Relaxed structures: TaRh3

Films of TaRh3 with (111) faces were cut to different thicknesses. Each has the bulk's composition, and bare surfaces. The in-plane lattice was held at the bulk's, and all atoms relaxed.

TaRh3 (Pm-3m), relaxed in r2SCAN+D3(BJ):
{"group": "Pm-3m", "cell": {"a": 3.848}, "sites": [["Rh", "3c", 0, 0.5, 0.5], ["Ta", "1a", 0, 0, 0]]}

The (111) surface of TaRh3 (Pm-3m), 4.4 Å film, relaxed in r2SCAN:
8
Lattice="5.4643 0 0 -2.7321 4.7322 0 0 0 15.2204" pbc="T T F"
Rh 1.384 0.799 6.522
Rh 4.08 0.799 6.522
Rh 2.732 3.133 6.522
Ta 0 3.154 6.706
Ta 2.732 1.577 8.514
Rh 0 1.598 8.699
Rh -1.348 3.933 8.699
Rh 1.348 3.933 8.699

The (111) surface of TaRh3 (Pm-3m), 4.4 Å film, relaxed in PBEsol:
8
Lattice="5.4394 0 0 -2.7197 4.71 0 0 0 15.2204" pbc="T T F"
Rh 1.38 0.796 6.534
Rh 4.059 0.796 6.534
Rh 2.72 3.116 6.534
Ta 0 3.14 6.679
Ta 2.72 1.57 8.541
Rh 0 1.593 8.686
Rh -1.34 3.913 8.686
Rh 1.34 3.913 8.686

The (111) surface of TaRh3 (Pm-3m), 4.4 Å film, relaxed in r2SCAN+D3(BJ):
8
Lattice="5.442 0 0 -2.721 4.7129 0 0 0 15.2204" pbc="T T F"
Rh 1.377 0.795 6.517
Rh 4.065 0.795 6.517
Rh 2.721 3.122 6.517
Ta 0 3.142 6.703
Ta 2.721 1.571 8.517
Rh 0 1.59 8.703
Rh -1.344 3.917 8.703
Rh 1.344 3.917 8.703

The (111) surface of TaRh3 (Pm-3m), 8.9 Å film, relaxed in r2SCAN+D3(BJ):
16
Lattice="5.442 0 0 -2.721 4.7129 0 0 0 19.6613" pbc="T T F"
Rh 1.366 0.788 6.524
Rh 4.076 0.788 6.524
Rh 2.721 3.135 6.524
Ta 0 3.141 6.652
Ta 2.721 1.57 8.592
Rh 0 1.572 8.733
Rh -1.359 3.926 8.733
Rh 1.359 3.926 8.733
Rh -1.359 2.357 10.929
Rh 1.359 2.357 10.929
Rh 0 4.71 10.929
Ta -2.721 4.712 11.07
Ta 0 3.141 13.009
Rh 1.355 0.782 13.138
Rh 4.087 0.782 13.138
Rh 2.721 3.148 13.138

The (111) surface of TaRh3 (Pm-3m), 13.3 Å film, relaxed in r2SCAN+D3(BJ):
24
Lattice="5.442 0 0 -2.721 4.7129 0 0 0 24.1022" pbc="T T F"
Rh 1.367 0.788 6.517
Rh 4.075 0.788 6.517
Rh 2.721 3.133 6.517
Ta 0 3.141 6.646
Ta 2.721 1.57 8.599
Rh 0 1.573 8.732
Rh -1.358 3.925 8.732
Rh 1.358 3.925 8.732
Rh 2.721 0.007 10.936
Rh 1.367 2.352 10.936
Rh 4.075 2.352 10.936
Ta 2.721 4.712 10.988
Ta 0 3.141 13.114
Rh 1.367 0.788 13.166
Rh 4.075 0.788 13.166
Rh 2.721 3.133 13.166
Rh 0 1.567 15.37
Rh -1.363 3.928 15.37
Rh 1.363 3.928 15.37
Ta 2.721 1.57 15.504
Ta 2.721 4.712 17.456
Rh 2.721 0.007 17.585
Rh 1.367 2.351 17.585
Rh 4.075 2.351 17.585

The (111) surface of TaRh3 (Pm-3m), 17.8 Å film, relaxed in r2SCAN:
32
Lattice="5.4643 0 0 -2.7321 4.7322 0 0 0 28.5431" pbc="T T F"
Rh 1.376 0.793 6.5
Rh 4.089 0.793 6.5
Rh 2.732 3.142 6.5
Ta 0 3.154 6.624
Ta 2.732 1.576 8.586
Rh 0 1.58 8.707
Rh -1.363 3.94 8.707
Rh 1.363 3.94 8.707
Rh 2.732 0.004 10.922
Rh 1.371 2.362 10.922
Rh 4.093 2.362 10.922
Ta 2.732 4.731 10.962
Ta 0 3.154 13.132
Rh 1.368 0.788 13.159
Rh 4.096 0.788 13.159
Rh 2.732 3.152 13.159
Rh 0 1.578 15.385
Ta 2.732 1.576 15.411
Rh -1.364 3.941 15.385
Rh 1.364 3.941 15.385
Rh -1.361 2.368 17.621
Rh 1.361 2.368 17.621
Rh 0 4.725 17.621
Ta 2.732 4.731 17.581
Rh 1.369 0.789 19.836
Rh 4.095 0.789 19.836
Rh 2.732 3.15 19.836
Ta 0 3.154 19.957
Ta 2.732 1.576 21.919
Rh 0 1.587 22.043
Rh -1.356 3.937 22.043
Rh 1.356 3.937 22.043

The (111) surface of TaRh3 (Pm-3m), 17.8 Å film, relaxed in PBEsol:
32
Lattice="5.4394 0 0 -2.7197 4.71 0 0 0 28.5431" pbc="T T F"
Rh 1.37 0.79 6.539
Rh 4.07 0.79 6.539
Rh 2.72 3.128 6.539
Ta 0 3.139 6.642
Ta 2.72 1.569 8.626
Rh 0 1.574 8.732
Rh -1.355 3.921 8.732
Rh 1.355 3.921 8.732
Rh 2.72 0.004 10.939
Rh 1.364 2.351 10.939
Rh 4.075 2.351 10.939
Ta 2.72 4.709 10.971
Ta 0 3.139 13.143
Rh 1.361 0.784 13.163
Rh 4.078 0.784 13.163
Rh 2.72 3.137 13.163
Rh 0 1.57 15.38
Ta 2.72 1.569 15.4
Rh -1.359 3.923 15.38
Rh 1.359 3.923 15.38
Rh -1.355 2.356 17.604
Rh 1.355 2.356 17.604
Rh 0 4.703 17.604
Ta 2.72 4.709 17.572
Rh 1.365 0.786 19.811
Rh 4.075 0.786 19.811
Rh 2.72 3.133 19.811
Ta 0 3.138 19.917
Ta 2.72 1.568 21.901
Rh 0 1.58 22.004
Rh -1.35 3.918 22.004
Rh 1.35 3.918 22.004

The (111) surface of TaRh3 (Pm-3m), 17.8 Å film, relaxed in r2SCAN+D3(BJ):
32
Lattice="5.442 0 0 -2.721 4.7129 0 0 0 28.5431" pbc="T T F"
Rh 1.37 0.79 6.52
Rh 4.072 0.79 6.52
Rh 2.721 3.13 6.52
Ta 0 3.141 6.638
Ta 2.721 1.57 8.609
Rh 0 1.573 8.727
Rh -1.358 3.925 8.727
Rh 1.358 3.925 8.727
Rh 2.721 0.004 10.935
Rh 1.365 2.352 10.935
Rh 4.077 2.352 10.935
Ta 2.721 4.712 10.972
Ta 0 3.141 13.139
Rh 1.362 0.785 13.163
Rh 4.08 0.785 13.163
Rh 2.721 3.139 13.163
Rh 0 1.572 15.38
Ta 2.721 1.57 15.404
Rh -1.359 3.925 15.38
Rh 1.359 3.925 15.38
Rh -1.356 2.358 17.608
Rh 1.356 2.358 17.608
Rh 0 4.706 17.608
Ta 2.721 4.712 17.572
Rh 1.363 0.786 19.816
Rh 4.079 0.786 19.816
Rh 2.721 3.137 19.816
Ta 0 3.141 19.934
Ta 2.721 1.57 21.905
Rh 0 1.58 22.023
Rh -1.351 3.921 22.023
Rh 1.351 3.921 22.023
